Relaxed structures: Si3N4

Shear strain was applied to Si3N4 between [0001] and [11-20]. The strain is the decrease of the right angle between them, in hundredths of a radian. Only the atoms relaxed in the strained cells.

Si3N4 (P31c), relaxed in HSE06 (VASP):
{"group": "P31c", "cell": {"a": 7.742, "c": 5.61}, "sites": [["N", "2a", 0, 0, 0.2074], ["N", "2b", "1/3", "2/3", 0.0548], ["N", "6c", 0.0041, 0.3187, 0.9619], ["N", "6c", 0.0452, 0.6555, 0.7273], ["Si", "6c", 0.0823, 0.5702, 0.9999], ["Si", "6c", 0.0861, 0.2534, 0.708]]}

Si3N4 (P31c), +1.8% shear strain between [0001] and [11-20], relaxed in HSE06 (VASP):
{"group": "Cc", "cell": {"a": 7.742, "b": 13.409, "c": 5.61, "beta": 91.03}, "sites": [["N", "4a", 0.0002, 0, 0.7926], ["N", "4a", 0.1548, 0.1593, 0.0384], ["N", "4a", 0.1616, 0.1576, 0.5383], ["N", "4a", 0.1834, 0.4982, 0.0378], ["N", "4a", 0.2831, 0.3279, 0.2733], ["N", "4a", 0.35, 0.305, 0.7734], ["N", "4a", 0.3672, 0.0229, 0.7715], ["N", "4a", 0.4994, 0.1667, 0.4452], ["Si", "4a", 0.0404, 0.1267, 0.2907], ["Si", "4a", 0.1699, 0.0838, 0.7918], ["Si", "4a", 0.2031, 0.2851, 0.9993], ["Si", "4a", 0.2898, 0.457, 0.2934], ["Si", "4a", 0.3262, 0.2437, 0.5007], ["Si", "4a", 0.4708, 0.0412, 0.5003]]}

Si3N4 (P31c), +1.8% shear strain between [0001] and [11-20], relaxed in PBEsol (VASP):
{"group": "Cc", "cell": {"a": 7.774, "b": 13.464, "c": 5.635, "beta": 91.03}, "sites": [["N", "4a", 0.0002, 0, 0.7932], ["N", "4a", 0.155, 0.1595, 0.0388], ["N", "4a", 0.1618, 0.1578, 0.5387], ["N", "4a", 0.183, 0.4983, 0.0386], ["N", "4a", 0.2833, 0.328, 0.273], ["N", "4a", 0.3502, 0.3051, 0.7731], ["N", "4a", 0.3669, 0.023, 0.7713], ["N", "4a", 0.4994, 0.1666, 0.4433], ["Si", "4a", 0.0407, 0.1267, 0.291], ["Si", "4a", 0.1698, 0.0839, 0.7922], ["Si", "4a", 0.2032, 0.2854, 0.9988], ["Si", "4a", 0.2896, 0.4571, 0.2941], ["Si", "4a", 0.3266, 0.2439, 0.5003], ["Si", "4a", 0.4703, 0.0413, 0.5001]]}

Si3N4 (P31c), +1.8% shear strain between [0001] and [11-20], relaxed in r2SCAN (VASP):
{"group": "Cc", "cell": {"a": 7.751, "b": 13.424, "c": 5.618, "beta": 91.03}, "sites": [["N", "4a", 0.0002, 0, 0.7927], ["N", "4a", 0.1553, 0.159, 0.0388], ["N", "4a", 0.1609, 0.1577, 0.5387], ["N", "4a", 0.1836, 0.4986, 0.0382], ["N", "4a", 0.2828, 0.3278, 0.2732], ["N", "4a", 0.35, 0.3048, 0.7733], ["N", "4a", 0.3675, 0.0231, 0.7713], ["N", "4a", 0.4994, 0.1667, 0.4446], ["Si", "4a", 0.0403, 0.1267, 0.2909], ["Si", "4a", 0.17, 0.0837, 0.7919], ["Si", "4a", 0.2031, 0.2847, 0.9991], ["Si", "4a", 0.2899, 0.4569, 0.2935], ["Si", "4a", 0.3256, 0.2436, 0.5005], ["Si", "4a", 0.4713, 0.0411, 0.5]]}

Si3N4 (P31c), +3.6% shear strain between [0001] and [11-20], relaxed in HSE06 (VASP):
{"group": "Cc", "cell": {"a": 7.743, "b": 13.409, "c": 5.611, "beta": 92.06}, "sites": [["N", "4a", 0.0006, 0, 0.7926], ["N", "4a", 0.1545, 0.1593, 0.0387], ["N", "4a", 0.1617, 0.158, 0.5387], ["N", "4a", 0.1836, 0.4983, 0.0372], ["N", "4a", 0.2837, 0.3281, 0.2739], ["N", "4a", 0.3495, 0.305, 0.7741], ["N", "4a", 0.3672, 0.0232, 0.77], ["N", "4a", 0.4987, 0.1667, 0.4452], ["Si", "4a", 0.0403, 0.1267, 0.2896], ["Si", "4a", 0.1702, 0.084, 0.7917], ["Si", "4a", 0.2033, 0.2851, 0.9985], ["Si", "4a", 0.2901, 0.4571, 0.2947], ["Si", "4a", 0.3261, 0.2436, 0.5014], ["Si", "4a", 0.4706, 0.0414, 0.5002]]}

Si3N4 (P31c), +3.6% shear strain between [0001] and [11-20], relaxed in PBEsol (VASP):
{"group": "Cc", "cell": {"a": 7.775, "b": 13.464, "c": 5.636, "beta": 92.06}, "sites": [["N", "4a", 0.0006, 0, 0.7932], ["N", "4a", 0.1548, 0.1595, 0.0392], ["N", "4a", 0.1617, 0.1582, 0.5392], ["N", "4a", 0.1832, 0.4984, 0.0379], ["N", "4a", 0.2838, 0.3283, 0.2736], ["N", "4a", 0.3497, 0.3051, 0.7738], ["N", "4a", 0.367, 0.0233, 0.7698], ["N", "4a", 0.4987, 0.1667, 0.4432], ["Si", "4a", 0.0406, 0.1267, 0.2898], ["Si", "4a", 0.1701, 0.0841, 0.7921], ["Si", "4a", 0.2035, 0.2854, 0.9981], ["Si", "4a", 0.29, 0.4572, 0.2954], ["Si", "4a", 0.3264, 0.2438, 0.501], ["Si", "4a", 0.4701, 0.0415, 0.5]]}

Si3N4 (P31c), +3.6% shear strain between [0001] and [11-20], relaxed in r2SCAN (VASP):
{"group": "Cc", "cell": {"a": 7.752, "b": 13.424, "c": 5.619, "beta": 92.06}, "sites": [["N", "4a", 0.0006, 0, 0.7928], ["N", "4a", 0.155, 0.159, 0.0392], ["N", "4a", 0.1609, 0.1581, 0.5392], ["N", "4a", 0.1838, 0.4987, 0.0376], ["N", "4a", 0.2833, 0.328, 0.2738], ["N", "4a", 0.3496, 0.3048, 0.774], ["N", "4a", 0.3676, 0.0234, 0.7698], ["N", "4a", 0.4986, 0.1667, 0.4444], ["Si", "4a", 0.0402, 0.1267, 0.2898], ["Si", "4a", 0.1703, 0.0839, 0.7919], ["Si", "4a", 0.2033, 0.2847, 0.9984], ["Si", "4a", 0.2902, 0.4571, 0.2948], ["Si", "4a", 0.3255, 0.2435, 0.5012], ["Si", "4a", 0.4712, 0.0412, 0.4998]]}

Si3N4 (P31c), +5.4% shear strain between [0001] and [11-20], relaxed in HSE06 (VASP):
{"group": "Cc", "cell": {"a": 7.744, "b": 13.409, "c": 5.612, "beta": 93.09}, "sites": [["N", "4a", 0.001, 0, 0.7926], ["N", "4a", 0.1544, 0.1593, 0.039], ["N", "4a", 0.1617, 0.1583, 0.5391], ["N", "4a", 0.1837, 0.4984, 0.0366], ["N", "4a", 0.2843, 0.3283, 0.2746], ["N", "4a", 0.349, 0.3051, 0.7747], ["N", "4a", 0.3672, 0.0234, 0.7685], ["N", "4a", 0.4979, 0.1668, 0.4454], ["Si", "4a", 0.0402, 0.1266, 0.2884], ["Si", "4a", 0.1704, 0.0841, 0.7917], ["Si", "4a", 0.2036, 0.2851, 0.9979], ["Si", "4a", 0.2904, 0.4573, 0.296], ["Si", "4a", 0.3259, 0.2435, 0.5021], ["Si", "4a", 0.4704, 0.0415, 0.5002]]}

Si3N4 (P31c), +5.4% shear strain between [0001] and [11-20], relaxed in PBEsol (VASP):
{"group": "Cc", "cell": {"a": 7.777, "b": 13.464, "c": 5.637, "beta": 93.09}, "sites": [["N", "4a", 0.001, 0, 0.7931], ["N", "4a", 0.1545, 0.1595, 0.0394], ["N", "4a", 0.1619, 0.1585, 0.5395], ["N", "4a", 0.1832, 0.4986, 0.0376], ["N", "4a", 0.2845, 0.3285, 0.2742], ["N", "4a", 0.3492, 0.3052, 0.7744], ["N", "4a", 0.3668, 0.0235, 0.7684], ["N", "4a", 0.4979, 0.1667, 0.4435], ["Si", "4a", 0.0405, 0.1266, 0.2885], ["Si", "4a", 0.1702, 0.0843, 0.792], ["Si", "4a", 0.2038, 0.2855, 0.9973], ["Si", "4a", 0.2903, 0.4574, 0.2969], ["Si", "4a", 0.3263, 0.2437, 0.5017], ["Si", "4a", 0.4698, 0.0416, 0.5001]]}

Si3N4 (P31c), +5.4% shear strain between [0001] and [11-20], relaxed in r2SCAN (VASP):
{"group": "Cc", "cell": {"a": 7.753, "b": 13.424, "c": 5.62, "beta": 93.09}, "sites": [["N", "4a", 0.001, 0, 0.7927], ["N", "4a", 0.1548, 0.159, 0.0394], ["N", "4a", 0.1611, 0.1584, 0.5394], ["N", "4a", 0.1839, 0.4988, 0.0369], ["N", "4a", 0.284, 0.3283, 0.2744], ["N", "4a", 0.3491, 0.3049, 0.7746], ["N", "4a", 0.3675, 0.0236, 0.7684], ["N", "4a", 0.4979, 0.1668, 0.4448], ["Si", "4a", 0.0401, 0.1266, 0.2886], ["Si", "4a", 0.1705, 0.0841, 0.7918], ["Si", "4a", 0.2035, 0.2848, 0.9977], ["Si", "4a", 0.2905, 0.4572, 0.296], ["Si", "4a", 0.3254, 0.2434, 0.502], ["Si", "4a", 0.4709, 0.0413, 0.4999]]}
